Relaxed structures: SrHfNiAs2

In SrHfNiAs2, every Ni atom was replaced by Co, Cu, Pd or Pt. Each began in the structure of SrHfNiAs2, and the atoms and the lattice relaxed within its symmetry.

SrHfNiAs2 (I-4m2), relaxed in vdW-DF-cx (VASP):
{"group": "I-4m2", "cell": {"a": 3.995, "c": 13.21}, "sites": [["As", "4e", 0, 0, 0.3726], ["Hf", "2c", 0, 0.5, 0.25], ["Ni", "2d", 0, 0.5, 0.75], ["Sr", "2a", 0, 0, 0]]}

SrHfNiAs2 (I-4m2), relaxed in vdW-DF2 (VASP):
{"group": "I-4m2", "cell": {"a": 4.103, "c": 14.028}, "sites": [["As", "4e", 0, 0, 0.3706], ["Hf", "2c", 0, 0.5, 0.25], ["Ni", "2d", 0, 0.5, 0.75], ["Sr", "2a", 0, 0, 0]]}

SrHfNiAs2 (I-4m2), relaxed in HISS (our DFT code):
{"group": "I-4m2", "cell": {"a": 4.01, "c": 13.46}, "sites": [["As", "4e", 0, 0, 0.3683], ["Hf", "2c", 0, 0.5, 0.25], ["Ni", "2d", 0, 0.5, 0.75], ["Sr", "2a", 0, 0, 0]]}

SrHfCoAs2 (I-4m2), spin-polarized, relaxed in PBEsol (our DFT code):
{"group": "I-4m2", "cell": {"a": 3.955, "c": 13.195}, "sites": [["As", "4e", 0, 0, 0.3732], ["Co", "2d", 0, 0.5, 0.75], ["Hf", "2c", 0, 0.5, 0.25], ["Sr", "2a", 0, 0, 0]]}

SrHfCoAs2 (I-4m2), spin-polarized, relaxed in vdW-DF2 (VASP):
{"group": "I-4m2", "cell": {"a": 4.068, "c": 14.121}, "sites": [["As", "4e", 0, 0, 0.3719], ["Co", "2d", 0, 0.5, 0.75], ["Hf", "2c", 0, 0.5, 0.25], ["Sr", "2a", 0, 0, 0]]}

SrHfCoAs2 (I-4m2), spin-polarized, relaxed in r2SCAN+rVV10 (our DFT code):
{"group": "I-4m2", "cell": {"a": 3.976, "c": 13.483}, "sites": [["As", "4e", 0, 0, 0.3717], ["Co", "2d", 0, 0.5, 0.75], ["Hf", "2c", 0, 0.5, 0.25], ["Sr", "2a", 0, 0, 0]]}

SrHfCoAs2 (I-4m2), spin-polarized, relaxed in HSE06 (our DFT code):
{"group": "I-4m2", "cell": {"a": 4.041, "c": 13.463}, "sites": [["As", "4e", 0, 0, 0.371], ["Co", "2d", 0, 0.5, 0.75], ["Hf", "2c", 0, 0.5, 0.25], ["Sr", "2a", 0, 0, 0]]}

SrHfCoAs2 (I-4m2), spin-polarized, relaxed in HISS (our DFT code):
{"group": "I-4m2", "cell": {"a": 4.034, "c": 13.505}, "sites": [["As", "4e", 0, 0, 0.3704], ["Co", "2d", 0, 0.5, 0.75], ["Hf", "2c", 0, 0.5, 0.25], ["Sr", "2a", 0, 0, 0]]}

SrHfCuAs2 (I-4m2), relaxed in PBEsol (our DFT code):
{"group": "I-4m2", "cell": {"a": 4.055, "c": 13.114}, "sites": [["As", "4e", 0, 0, 0.3714], ["Cu", "2d", 0, 0.5, 0.75], ["Hf", "2c", 0, 0.5, 0.25], ["Sr", "2a", 0, 0, 0]]}

SrHfCuAs2 (I-4m2), relaxed in vdW-DF2 (VASP):
{"group": "I-4m2", "cell": {"a": 4.191, "c": 13.943}, "sites": [["As", "4e", 0, 0, 0.3698], ["Cu", "2d", 0, 0.5, 0.75], ["Hf", "2c", 0, 0.5, 0.25], ["Sr", "2a", 0, 0, 0]]}

SrHfCuAs2 (I-4m2), relaxed in r2SCAN+rVV10 (our DFT code):
{"group": "I-4m2", "cell": {"a": 4.067, "c": 13.338}, "sites": [["As", "4e", 0, 0, 0.3695], ["Cu", "2d", 0, 0.5, 0.75], ["Hf", "2c", 0, 0.5, 0.25], ["Sr", "2a", 0, 0, 0]]}

SrHfPdAs2 (I-4m2), unstable to distortion according to a learned potential, relaxed in PBEsol (our DFT code):
{"group": "I-4m2", "cell": {"a": 4.111, "c": 13.046}, "sites": [["As", "4e", 0, 0, 0.3743], ["Hf", "2c", 0, 0.5, 0.25], ["Pd", "2d", 0, 0.5, 0.75], ["Sr", "2a", 0, 0, 0]]}

SrHfPdAs2 (I-4m2), unstable to distortion according to a learned potential, relaxed in vdW-DF2 (VASP):
{"group": "I-4m2", "cell": {"a": 4.214, "c": 14.102}, "sites": [["As", "4e", 0, 0, 0.3733], ["Hf", "2c", 0, 0.5, 0.25], ["Pd", "2d", 0, 0.5, 0.75], ["Sr", "2a", 0, 0, 0]]}

SrHfPdAs2 (I-4m2), unstable to distortion according to a learned potential, relaxed in r2SCAN+rVV10 (our DFT code):
{"group": "I-4m2", "cell": {"a": 4.109, "c": 13.372}, "sites": [["As", "4e", 0, 0, 0.3726], ["Hf", "2c", 0, 0.5, 0.25], ["Pd", "2d", 0, 0.5, 0.75], ["Sr", "2a", 0, 0, 0]]}

SrHfPdAs2 (I-4m2), unstable to distortion according to a learned potential, relaxed in HSE06 (our DFT code):
{"group": "I-4m2", "cell": {"a": 4.136, "c": 13.436}, "sites": [["As", "4e", 0, 0, 0.3713], ["Hf", "2c", 0, 0.5, 0.25], ["Pd", "2d", 0, 0.5, 0.75], ["Sr", "2a", 0, 0, 0]]}

SrHfPdAs2 (I-4m2), unstable to distortion according to a learned potential, relaxed in HISS (our DFT code):
{"group": "I-4m2", "cell": {"a": 4.122, "c": 13.512}, "sites": [["As", "4e", 0, 0, 0.3704], ["Hf", "2c", 0, 0.5, 0.25], ["Pd", "2d", 0, 0.5, 0.75], ["Sr", "2a", 0, 0, 0]]}

SrHfPtAs2 (I-4m2), unstable to distortion according to a learned potential, relaxed in PBEsol (our DFT code):
{"group": "I-4m2", "cell": {"a": 4.101, "c": 13.053}, "sites": [["As", "4e", 0, 0, 0.376], ["Hf", "2c", 0, 0.5, 0.25], ["Pt", "2d", 0, 0.5, 0.75], ["Sr", "2a", 0, 0, 0]]}

SrHfPtAs2 (I-4m2), unstable to distortion according to a learned potential, relaxed in vdW-DF-cx (VASP):
{"group": "I-4m2", "cell": {"a": 4.095, "c": 13.185}, "sites": [["As", "4e", 0, 0, 0.3771], ["Hf", "2c", 0, 0.5, 0.25], ["Pt", "2d", 0, 0.5, 0.75], ["Sr", "2a", 0, 0, 0]]}

SrHfPtAs2 (I-4m2), unstable to distortion according to a learned potential, relaxed in vdW-DF2 (VASP):
{"group": "I-4m2", "cell": {"a": 4.199, "c": 14.143}, "sites": [["As", "4e", 0, 0, 0.3756], ["Hf", "2c", 0, 0.5, 0.25], ["Pt", "2d", 0, 0.5, 0.75], ["Sr", "2a", 0, 0, 0]]}

SrHfPtAs2 (I-4m2), unstable to distortion according to a learned potential, relaxed in r2SCAN+rVV10 (our DFT code):
{"group": "I-4m2", "cell": {"a": 4.099, "c": 13.33}, "sites": [["As", "4e", 0, 0, 0.3745], ["Hf", "2c", 0, 0.5, 0.25], ["Pt", "2d", 0, 0.5, 0.75], ["Sr", "2a", 0, 0, 0]]}

SrHfPtAs2 (I-4m2), unstable to distortion according to a learned potential, relaxed in HSE06 (our DFT code):
{"group": "I-4m2", "cell": {"a": 4.125, "c": 13.403}, "sites": [["As", "4e", 0, 0, 0.3727], ["Hf", "2c", 0, 0.5, 0.25], ["Pt", "2d", 0, 0.5, 0.75], ["Sr", "2a", 0, 0, 0]]}

SrHfPtAs2 (I-4m2), unstable to distortion according to a learned potential, relaxed in HISS (our DFT code):
{"group": "I-4m2", "cell": {"a": 4.111, "c": 13.465}, "sites": [["As", "4e", 0, 0, 0.3717], ["Hf", "2c", 0, 0.5, 0.25], ["Pt", "2d", 0, 0.5, 0.75], ["Sr", "2a", 0, 0, 0]]}

SrHfPdAs2 (I-4m2), held on the lattice of SrHfNiAs2, relaxed in r2SCAN (our DFT code):
{"group": "I-4m2", "cell": {"a": 4.017, "c": 13.426}, "sites": [["As", "4e", 0, 0, 0.3753], ["Hf", "2c", 0, 0.5, 0.25], ["Pd", "2d", 0, 0.5, 0.75], ["Sr", "2a", 0, 0, 0]]}

SrHfPdAs2 (I-4m2), held on the lattice of SrHfNiAs2, relaxed in PBEsol (our DFT code):
{"group": "I-4m2", "cell": {"a": 3.995, "c": 13.08}, "sites": [["As", "4e", 0, 0, 0.378], ["Hf", "2c", 0, 0.5, 0.25], ["Pd", "2d", 0, 0.5, 0.75], ["Sr", "2a", 0, 0, 0]]}

SrHfPdAs2 (I-4m2), held on the lattice of SrHfNiAs2, relaxed in vdW-DF2 (VASP):
{"group": "I-4m2", "cell": {"a": 4.104, "c": 14.018}, "sites": [["As", "4e", 0, 0, 0.3767], ["Hf", "2c", 0, 0.5, 0.25], ["Pd", "2d", 0, 0.5, 0.75], ["Sr", "2a", 0, 0, 0]]}

SrHfPdAs2 (I-4m2), held on the lattice of SrHfNiAs2, relaxed in r2SCAN+rVV10 (our DFT code):
{"group": "I-4m2", "cell": {"a": 4.0, "c": 13.337}, "sites": [["As", "4e", 0, 0, 0.3762], ["Hf", "2c", 0, 0.5, 0.25], ["Pd", "2d", 0, 0.5, 0.75], ["Sr", "2a", 0, 0, 0]]}

SrHfPdAs2 (I-4m2), held on the lattice of SrHfNiAs2, relaxed in HSE06 (our DFT code):
{"group": "I-4m2", "cell": {"a": 4.027, "c": 13.403}, "sites": [["As", "4e", 0, 0, 0.3749], ["Hf", "2c", 0, 0.5, 0.25], ["Pd", "2d", 0, 0.5, 0.75], ["Sr", "2a", 0, 0, 0]]}

SrHfPdAs2 (I-4m2), held on the lattice of SrHfNiAs2, relaxed in HISS (our DFT code):
{"group": "I-4m2", "cell": {"a": 4.011, "c": 13.456}, "sites": [["As", "4e", 0, 0, 0.3742], ["Hf", "2c", 0, 0.5, 0.25], ["Pd", "2d", 0, 0.5, 0.75], ["Sr", "2a", 0, 0, 0]]}
